Relaxed structures: LuAu3Al7

In LuAu3Al7, one Au atom in 12 was replaced by Li or Cd. All runs used one cell of 44 atoms, in which the atoms and the lattice relaxed.

LuAu3Al7 (R-3c), relaxed in r2SCAN:
{"group": "R-3c", "cell": {"a": 8.015, "c": 20.896}, "sites": [["Al", "6a", 0, 0, 0.25], ["Al", "36f", 0.01, 0.2055, 0.1372], ["Au", "18e", 0, 0.3262, 0.25], ["Lu", "6b", 0, 0, 0]]}

Li substituting for Au in LuAu3Al7 (R-3c), 1 in 12, relaxed in r2SCAN:
{"group": "C2", "cell": {"a": 13.855, "b": 8.023, "c": 14.65, "beta": 108.21}, "sites": [["Al", "2a", 0, 0.1274, 0], ["Al", "2b", 0, 0.624, 0.5], ["Al", "4c", 0.0419, 0.0168, 0.8299], ["Al", "4c", 0.0424, 0.5159, 0.3305], ["Al", "4c", 0.0502, 0.8233, 0.6687], ["Al", "4c", 0.052, 0.3258, 0.167], ["Al", "4c", 0.089, 0.7137, 0.0774], ["Al", "4c", 0.0906, 0.2172, 0.5805], ["Al", "4c", 0.1582, 0.5318, 0.6693], ["Al", "4c", 0.1602, 0.0305, 0.1689], ["Al", "4c", 0.1985, 0.9248, 0.5807], ["Al", "4c", 0.1986, 0.4285, 0.0816], ["Al", "4c", 0.2039, 0.2386, 0.9215], ["Al", "4c", 0.2087, 0.7319, 0.419], ["Al", "4c", 0.2491, 0.1257, 0.75], ["Au", "2b", 0, 0.9506, 0.5], ["Au", "4c", 0.086, 0.2882, 0.7498], ["Au", "4c", 0.0872, 0.7869, 0.2489], ["Au", "4c", 0.1625, 0.9623, 0.9996], ["Au", "4c", 0.1634, 0.4611, 0.5004], ["Au", "4c", 0.2486, 0.7981, 0.7496], ["Li", "2a", 0, 0.451, 0], ["Lu", "4c", 0.1254, 0.1247, 0.3742], ["Lu", "4c", 0.1254, 0.6278, 0.8755]]}

Li substituting for Au in LuAu3Al7 (R-3c), 1 in 12, relaxed in PBE:
{"group": "C2", "cell": {"a": 13.951, "b": 8.077, "c": 14.763, "beta": 108.2}, "sites": [["Al", "2a", 0, 0.374, 0], ["Al", "2b", 0, 0.8787, 0.5], ["Al", "4c", 0.0422, 0.7658, 0.3295], ["Al", "4c", 0.0428, 0.265, 0.83], ["Al", "4c", 0.0502, 0.5739, 0.1692], ["Al", "4c", 0.0516, 0.0765, 0.6665], ["Al", "4c", 0.0882, 0.464, 0.5767], ["Al", "4c", 0.09, 0.9674, 0.0801], ["Al", "4c", 0.1587, 0.2817, 0.1698], ["Al", "4c", 0.161, 0.7798, 0.6694], ["Al", "4c", 0.1978, 0.1785, 0.5808], ["Al", "4c", 0.1985, 0.6737, 0.0804], ["Al", "4c", 0.2038, 0.9895, 0.4219], ["Al", "4c", 0.2084, 0.4825, 0.9194], ["Al", "4c", 0.2489, 0.8755, 0.25], ["Au", "2a", 0, 0.6997, 0], ["Au", "4c", 0.0862, 0.0376, 0.2499], ["Au", "4c", 0.0877, 0.5361, 0.7488], ["Au", "4c", 0.1621, 0.7131, 0.4996], ["Au", "4c", 0.163, 0.2116, 0.0004], ["Au", "4c", 0.2488, 0.5489, 0.2499], ["Li", "2b", 0, 0.2009, 0.5], ["Lu", "4c", 0.1253, 0.8746, 0.874], ["Lu", "4c", 0.1254, 0.3778, 0.3757]]}

Cd substituting for Au in LuAu3Al7 (R-3c), 1 in 12, relaxed in r2SCAN:
{"group": "C2", "cell": {"a": 13.939, "b": 8.06, "c": 14.658, "beta": 108.43}, "sites": [["Al", "2a", 0, 0.3741, 0], ["Al", "2b", 0, 0.8616, 0.5], ["Al", "4c", 0.0413, 0.2668, 0.831], ["Al", "4c", 0.0417, 0.7665, 0.329], ["Al", "4c", 0.0504, 0.5731, 0.1685], ["Al", "4c", 0.0544, 0.0682, 0.6742], ["Al", "4c", 0.091, 0.9672, 0.08], ["Al", "4c", 0.093, 0.4736, 0.5802], ["Al", "4c", 0.1578, 0.2822, 0.1688], ["Al", "4c", 0.1607, 0.7814, 0.6711], ["Al", "4c", 0.1982, 0.6753, 0.0801], ["Al", "4c", 0.2053, 0.9888, 0.421], ["Al", "4c", 0.2055, 0.1832, 0.5856], ["Al", "4c", 0.209, 0.4815, 0.9196], ["Al", "4c", 0.2492, 0.8767, 0.2486], ["Au", "2a", 0, 0.7008, 0], ["Au", "4c", 0.0869, 0.5366, 0.7496], ["Au", "4c", 0.0869, 0.038, 0.2496], ["Au", "4c", 0.1632, 0.7142, 0.5003], ["Au", "4c", 0.1633, 0.2113, 0.0002], ["Au", "4c", 0.2485, 0.5483, 0.249], ["Cd", "2b", 0, 0.1963, 0.5], ["Lu", "4c", 0.1255, 0.377, 0.3741], ["Lu", "4c", 0.1255, 0.8737, 0.8761]]}

Cd substituting for Au in LuAu3Al7 (R-3c), 1 in 12, relaxed in PBE:
{"group": "C2", "cell": {"a": 14.04, "b": 8.115, "c": 14.775, "beta": 108.42}, "sites": [["Al", "2a", 0, 0.374, 0], ["Al", "2b", 0, 0.8616, 0.5], ["Al", "4c", 0.0415, 0.2661, 0.8306], ["Al", "4c", 0.042, 0.7657, 0.3286], ["Al", "4c", 0.0503, 0.5739, 0.1689], ["Al", "4c", 0.0545, 0.0687, 0.6746], ["Al", "4c", 0.0904, 0.9674, 0.0796], ["Al", "4c", 0.0923, 0.474, 0.5797], ["Al", "4c", 0.1583, 0.2819, 0.1691], ["Al", "4c", 0.1615, 0.7809, 0.6717], ["Al", "4c", 0.1982, 0.6743, 0.0797], ["Al", "4c", 0.2047, 0.99, 0.4216], ["Al", "4c", 0.2055, 0.1831, 0.5854], ["Al", "4c", 0.2087, 0.4821, 0.92], ["Al", "4c", 0.2492, 0.8767, 0.2485], ["Au", "2a", 0, 0.6999, 0], ["Au", "4c", 0.0873, 0.536, 0.7496], ["Au", "4c", 0.0874, 0.0375, 0.2496], ["Au", "4c", 0.1629, 0.2116, 0.0002], ["Au", "4c", 0.163, 0.715, 0.5004], ["Au", "4c", 0.2484, 0.5491, 0.2489], ["Cd", "2b", 0, 0.1952, 0.5], ["Lu", "4c", 0.1254, 0.3772, 0.3742], ["Lu", "4c", 0.1255, 0.8736, 0.876]]}
